Tetragonal TiNbAs from first principles

TiNbAs was modelled from ScNbAs (P4/nmm) by replacing Sc by Ti.

How was it computed?
r2SCAN: meta-GGA DFT (our DFT code), gave the structure
PBEsol: plane-wave DFT (our DFT code), relaxed for itself

Computing times, on virtual CPUs of a shared AMD EPYC server
Method | k-points | One run
r2SCAN (our DFT code) | 10×10×5 | 46 s on 1 CPU
PBEsol (our DFT code) | 10×10×5 | 26 s on 1 CPU
MS-PBEl (VASP) | 10×10×5 | not given
r2SCAN (our DFT code, second run) | 10×10×5 | 35 s on 1 CPU
HSE06 (our DFT code) | 8×8×4 | 1.8 min on 4 CPUs
RPA@r2SCAN (VASP) | n/a | not given
One run is the wall time to compute the 6-atom cell from scratch, at fixed geometry with those k-points, plus any analysis of its bands, orbitals and charges, which differs between methods. The RPA's time for a cell covers about twenty starts of its program, on the primitive cell and several k-meshes, which count as one run.

The plasma energy is the unscreened one, from the bands' slopes on the Fermi surface, which was sampled on a fine grid of its own, and not on the k-mesh. It is not the plasmon's energy, which is shifted by transitions between bands. Among metals that have been measured, Drude fits to optical data mostly come within 10% of such values for simple and noble metals. They are up to about 40% lower for transition metals and their compounds, and lower still for strongly correlated ones. The mean over directions is a root mean square. The product ρλ of resistivity and mean free path follows from the Fermi surface alone, which was sampled on a fine grid of its own, and not on the k-mesh. It assumes one mean free path λ for all electrons, and gives neither ρ nor λ by itself. The smaller it is, the less resistivity a thin film's or wire's surfaces add. As a guide to real films it is rough: among metals that have been measured, fits to resistivity against thickness match it for some, and are larger for most, at times tenfold. The mean over directions is a harmonic one, and can be far from the value in any one direction: here the values in the basal plane and along c differ by a factor of up to 1.5.

What does the calculation predict?
Property | Method and value
Formation energy (eV/atom) | r2SCAN gives −0.753, PBEsol gives −0.711
Volume per atom (Å³) | r2SCAN gives 16.80, PBEsol gives 16.38
Drude plasma energy (mean over directions), in eV | r2SCAN gives 3.96, PBEsol gives 3.88
Resistivity times mean free path, ρλ (mean over directions), in 10⁻¹⁶ Ω m² | r2SCAN gives 14.1, PBEsol gives 15.0

It has no band gap in r2SCAN, and the states at the Fermi level are mainly Ti d and Nb d. It has none in HSE06 either.

What is known of its stability?
At 0 K, PBEsol finds it unstable against strain. The RPA's numerical error is about 5 meV per atom in a crystal with a clear gap and 15 in one without, or at times three times that, so it doesn't resolve smaller differences. In RPA@r2SCAN (VASP), at the r2SCAN geometry, this crystal's formation energy from the elements is −0.718 eV/atom.

Where are the atoms?
Tetragonal, P4/nmm (No. 129, origin choice 1), with a = 3.766 Å, c = 7.104 Å
Ti 2c (1/2, 0, 0.356)
As 2c (0, 1/2, 0.285)
Nb 2a (0, 0, 0)